Relaxed structures: Ba2Pd6BAs

One point defect at a time was put into Ba2Pd6BAs: Pd vacancy; H interstitial. The perfect cell has 30 atoms. Its lattice was held, and the atoms relaxed.

Ba2Pd6BAs (C2/m), relaxed in r2SCAN:
{"group": "C2/m", "cell": {"a": 10.46, "b": 6.039, "c": 7.102, "beta": 119.4}, "sites": [["As", "2d", 0, 0.5, 0.5], ["B", "2a", 0, 0, 0], ["Ba", "4i", 0.2204, 0, 0.6613], ["Pd", "4i", 0.2331, 0, 0.1712], ["Pd", "8j", 0.031, 0.2643, 0.829]]}

Ba2Pd6BAs (C2/m), relaxed in PBEsol:
{"group": "C2/m", "cell": {"a": 10.323, "b": 5.96, "c": 7.035, "beta": 119.28}, "sites": [["As", "2d", 0, 0.5, 0.5], ["B", "2a", 0, 0, 0], ["Ba", "4i", 0.2204, 0, 0.6615], ["Pd", "4i", 0.234, 0, 0.1732], ["Pd", "8j", 0.0305, 0.2646, 0.8271]]}

A neutral Pd vacancy in Ba2Pd6BAs (C2/m), 30-atom cell, relaxed in r2SCAN:
29
Lattice="3.0195 1.7433 6.1875 -6.039 -3.4866 6.1875 9.0585 -5.2299 0" pbc="T T T"
B 9.02 -5.242 0.045
Pd 1.596 -0.875 1.071
Ba 6.043 -3.495 2.124
As 3.033 -1.693 3.082
Ba 2.982 -5.22 4.033
Ba -0.125 -0.184 4.225
Pd 4.484 -7.724 5.08
Pd 5.916 -5.261 5.063
Pd 1.691 -2.578 5.136
Pd 7.599 -2.588 5.109
Pd 4.514 -2.483 5.11
Pd 3.035 -0.065 5.118
Pd 0.052 -5.403 5.158
B 0.09 -3.525 6.102
B 6.013 -3.446 6.242
Pd 7.612 -4.451 7.2
Pd 4.419 -4.424 7.225
Pd 6.078 -1.539 7.211
Pd 1.391 0.752 7.249
Pd 2.997 -6.881 7.254
Pd -1.447 -4.359 7.255
Pd 1.608 -4.398 7.286
Pd 0.061 -1.789 7.263
Ba -3.013 -1.77 8.247
Ba 3.078 -1.742 8.26
As 8.944 -5.201 9.249
As 3.027 -5.263 9.297
Ba 0.099 -3.274 10.422
Pd 4.404 -6.169 11.301

A neutral Pd vacancy in Ba2Pd6BAs (C2/m), 30-atom cell, relaxed in PBEsol:
29
Lattice="2.98 1.7205 6.1359 -5.9599 -3.441 6.1359 8.9399 -5.1614 0" pbc="T T T"
B 8.912 -5.169 0.043
Pd 1.581 -0.868 1.075
Ba 5.961 -3.451 2.101
As 2.998 -1.671 3.061
Ba 2.94 -5.151 3.991
Ba -0.117 -0.186 4.195
Pd 4.432 -7.62 5.023
Pd 5.836 -5.191 5.007
Pd 0.059 -5.342 5.114
Pd 7.504 -2.559 5.054
Pd 1.681 -2.548 5.095
Pd 4.462 -2.457 5.051
Pd 3.005 -0.069 5.066
B 0.061 -3.463 6.03
B 5.94 -3.411 6.196
Pd 7.533 -4.4 7.138
Pd 2.947 -6.778 7.195
Pd 4.344 -4.359 7.172
Pd -1.447 -4.302 7.201
Pd 1.56 -4.329 7.244
Pd 0.06 -1.756 7.219
Pd 5.996 -1.524 7.162
Pd 1.39 0.744 7.209
Ba -2.976 -1.74 8.173
Ba 3.036 -1.721 8.206
As 2.979 -5.194 9.217
As 8.829 -5.132 9.173
Ba 0.1 -3.236 10.334
Pd 4.348 -6.095 11.19

A neutral H interstitial in Ba2Pd6BAs (C2/m), 30-atom cell, relaxed in r2SCAN:
{"group": "P-1", "cell": {"a": 7.102, "b": 9.323, "c": 10.46, "alpha": 111.96, "beta": 104.21, "gamma": 102.18}, "sites": [["As", "1g", 0, 0.5, 0.5], ["As", "2i", 0.3345, 0.8338, 0.1676], ["B", "1b", 0, 0, 0.5], ["B", "2i", 0.3327, 0.3333, 0.1666], ["Ba", "2i", 0.1085, 0.4462, 0.8332], ["Ba", "2i", 0.2309, 0.8849, 0.8284], ["Ba", "2i", 0.44, 0.7796, 0.4981], ["H", "1a", 0, 0, 0], ["Pd", "2i", 0.0431, 0.213, 0.9927], ["Pd", "2i", 0.0658, 0.2355, 0.5022], ["Pd", "2i", 0.114, 0.9433, 0.3246], ["Pd", "2i", 0.2221, 0.3941, 0.3453], ["Pd", "2i", 0.2693, 0.1006, 0.1646], ["Pd", "2i", 0.2916, 0.1225, 0.6764], ["Pd", "2i", 0.3782, 0.552, 0.659], ["Pd", "2i", 0.3897, 0.5643, 0.1658], ["Pd", "2i", 0.4508, 0.2798, 0.9917]]}

A neutral H interstitial in Ba2Pd6BAs (C2/m), 30-atom cell, relaxed in PBEsol:
{"group": "P-1", "cell": {"a": 7.035, "b": 9.22, "c": 10.323, "alpha": 111.91, "beta": 104.16, "gamma": 102.44}, "sites": [["As", "1g", 0, 0.5, 0.5], ["As", "2i", 0.3341, 0.8343, 0.1671], ["B", "1b", 0, 0, 0.5], ["B", "2i", 0.3342, 0.3345, 0.1671], ["Ba", "2i", 0.1082, 0.4458, 0.833], ["Ba", "2i", 0.2316, 0.8844, 0.8286], ["Ba", "2i", 0.4402, 0.7795, 0.4983], ["H", "1a", 0, 0, 0], ["Pd", "2i", 0.0419, 0.2141, 0.9928], ["Pd", "2i", 0.0635, 0.2355, 0.5015], ["Pd", "2i", 0.1149, 0.9429, 0.3237], ["Pd", "2i", 0.2202, 0.3941, 0.3447], ["Pd", "2i", 0.2709, 0.1, 0.1645], ["Pd", "2i", 0.2928, 0.1211, 0.6763], ["Pd", "2i", 0.376, 0.5499, 0.6576], ["Pd", "2i", 0.3904, 0.5664, 0.1661], ["Pd", "2i", 0.4516, 0.2787, 0.9914]]}
